Relaxed structures: ScTaCoSi2

Biaxial strain was applied to ScTaCoSi2 in the (010) plane. Positive strain is tensile. Indices refer to the conventional cell of the ordered crystal (C2/m). The atoms and the rest of the lattice relaxed, so that the only stress is the imposed one.

ScTaCoSi2 (C2/m), -1% biaxial strain in the (010) plane, relaxed in r2SCAN (VASP):
{"group": "C2/m", "cell": {"a": 9.406, "b": 3.911, "c": 9.014, "beta": 118.8}, "sites": [["Co", "4i", 0.224, 0.5, 0.8715], ["Sc", "4i", 0.0045, 0, 0.1774], ["Si", "4i", 0.0154, 0.5, 0.3764], ["Si", "4i", 0.1489, 0.5, 0.0773], ["Ta", "4i", 0.1852, 0, 0.5903]]}

ScTaCoSi2 (C2/m), -1% biaxial strain in the (010) plane, relaxed in PBEsol (VASP):
{"group": "C2/m", "cell": {"a": 9.353, "b": 3.894, "c": 8.964, "beta": 118.54}, "sites": [["Co", "4i", 0.2235, 0.5, 0.8686], ["Sc", "4i", 0.0044, 0, 0.1771], ["Si", "4i", 0.0174, 0.5, 0.3766], ["Si", "4i", 0.1486, 0.5, 0.0762], ["Ta", "4i", 0.184, 0, 0.5915]]}

ScTaCoSi2 (C2/m), +1% biaxial strain in the (010) plane, relaxed in r2SCAN (VASP):
{"group": "C2/m", "cell": {"a": 9.596, "b": 3.842, "c": 9.196, "beta": 118.8}, "sites": [["Co", "4i", 0.2215, 0.5, 0.8712], ["Sc", "4i", 0.0044, 0, 0.1767], ["Si", "4i", 0.0144, 0.5, 0.3776], ["Si", "4i", 0.149, 0.5, 0.0772], ["Ta", "4i", 0.187, 0, 0.5919]]}

ScTaCoSi2 (C2/m), +1% biaxial strain in the (010) plane, relaxed in PBEsol (VASP):
{"group": "C2/m", "cell": {"a": 9.542, "b": 3.817, "c": 9.145, "beta": 118.54}, "sites": [["Co", "4i", 0.2204, 0.5, 0.8682], ["Sc", "4i", 0.0044, 0, 0.1765], ["Si", "4i", 0.0167, 0.5, 0.378], ["Si", "4i", 0.1483, 0.5, 0.0759], ["Ta", "4i", 0.186, 0, 0.5938]]}

ScTaCoSi2 (C2/m), +2% biaxial strain in the (010) plane, relaxed in r2SCAN (VASP):
{"group": "C2/m", "cell": {"a": 9.691, "b": 3.804, "c": 9.287, "beta": 118.8}, "sites": [["Co", "4i", 0.22, 0.5, 0.8706], ["Sc", "4i", 0.0046, 0, 0.1765], ["Si", "4i", 0.0142, 0.5, 0.3785], ["Si", "4i", 0.1489, 0.5, 0.0769], ["Ta", "4i", 0.1875, 0, 0.5933]]}

ScTaCoSi2 (C2/m), +2% biaxial strain in the (010) plane, relaxed in PBEsol (VASP):
{"group": "C2/m", "cell": {"a": 9.637, "b": 3.776, "c": 9.236, "beta": 118.54}, "sites": [["Co", "4i", 0.2188, 0.5, 0.8678], ["Sc", "4i", 0.0046, 0, 0.1763], ["Si", "4i", 0.0165, 0.5, 0.379], ["Si", "4i", 0.148, 0.5, 0.0756], ["Ta", "4i", 0.1868, 0, 0.5952]]}

ScTaCoSi2 (C2/m), +2% biaxial strain in the (010) plane, other dimensions held, relaxed in r2SCAN (VASP):
{"group": "C2/m", "cell": {"a": 9.691, "b": 3.878, "c": 9.287, "beta": 118.8}, "sites": [["Co", "4i", 0.2214, 0.5, 0.8715], ["Sc", "4i", 0.004, 0, 0.1762], ["Si", "4i", 0.014, 0.5, 0.3775], ["Si", "4i", 0.1502, 0.5, 0.0779], ["Ta", "4i", 0.187, 0, 0.5909]]}

ScTaCoSi2 (C2/m), +2% biaxial strain in the (010) plane, other dimensions held, relaxed in PBEsol (VASP):
{"group": "C2/m", "cell": {"a": 9.637, "b": 3.856, "c": 9.236, "beta": 118.54}, "sites": [["Co", "4i", 0.2203, 0.5, 0.8682], ["Sc", "4i", 0.004, 0, 0.1761], ["Si", "4i", 0.0166, 0.5, 0.3781], ["Si", "4i", 0.1494, 0.5, 0.0764], ["Ta", "4i", 0.1857, 0, 0.593]]}
